Crystal record: HfTi2C2 (R-3m)

The starting structure is a calculated one from the Alexandria database (agm003393228).

Method
Our DFT code relaxed the cell in r2SCAN, with our DFT code's soft PAW datasets, plane waves to 500 eV, Gaussian smearing of 0.1 eV. That geometry also served for the hybrid HSE06 (our DFT code). A copy was also relaxed with PBEsol (our DFT code) and the machine-learned potential SevenNet-l3i5.

Computing times, on virtual CPUs of a shared AMD EPYC server
Method | k-points | One run
r2SCAN (our DFT code) | 12×12×12 | 60 s on 1 CPU
r2SCAN (VASP) | 12×12×12 | not given
PBEsol (our DFT code) | 12×12×12 | 41 s on 1 CPU
r2SCAN+SOC (our DFT code) | 12×12×12 | 71 s on 2 CPUs
HSE06 (our DFT code) | 11×11×11 | 53 s on 8 CPUs
SevenNet-l3i5 | n/a | under 1 s on 1 CPU
One run is the wall time to compute the 5-atom cell from scratch, at fixed geometry with those k-points, plus any analysis of its bands, orbitals and charges, which differs between methods.

The formation energy's elemental references include diamond-cubic C. HSE06 tends to make a metal's bands too wide and its moments too large, so a GGA is often nearer to measurement. The density of states is a broadened average over interpolated bands, and can be 20% or more from the value at the Fermi level itself.

Structure
data_HfTi2C2
_symmetry_space_group_name_H-M 'R-3m'
_symmetry_Int_Tables_number 166
_cell_length_a 3.163
_cell_length_b 3.163
_cell_length_c 22.759
_cell_angle_alpha 90
_cell_angle_beta 90
_cell_angle_gamma 120
loop_
_atom_site_label
_atom_site_fract_x
_atom_site_fract_y
_atom_site_fract_z
C1 0 0 0.3958
Ti1 0 0 0.2245
Hf1 0 0 0

Properties
Property | r2SCAN | HSE06 | PBEsol | SevenNet-l3i5
Formation energy (eV/atom) | −0.893 | n/a | −0.794 | −0.814
Volume per atom (Å³) | 13.14 | n/a | 12.83 | 13.37
Bulk modulus (GPa) | n/a | n/a | 159 | 167
Density of states at E_F (states/eV per atom) | 0.56 | 0.45 | 0.54 | n/a
Shear modulus (GPa) | n/a | n/a | 69 | 90
Highest phonon at Γ (cm⁻¹) | n/a | n/a | 613 | 622

It has no band gap in r2SCAN, and the states at the Fermi level are mainly Ti d. It has none in HSE06 either.

Stability
At 0 K, PBEsol finds no imaginary vibration at the zone centre.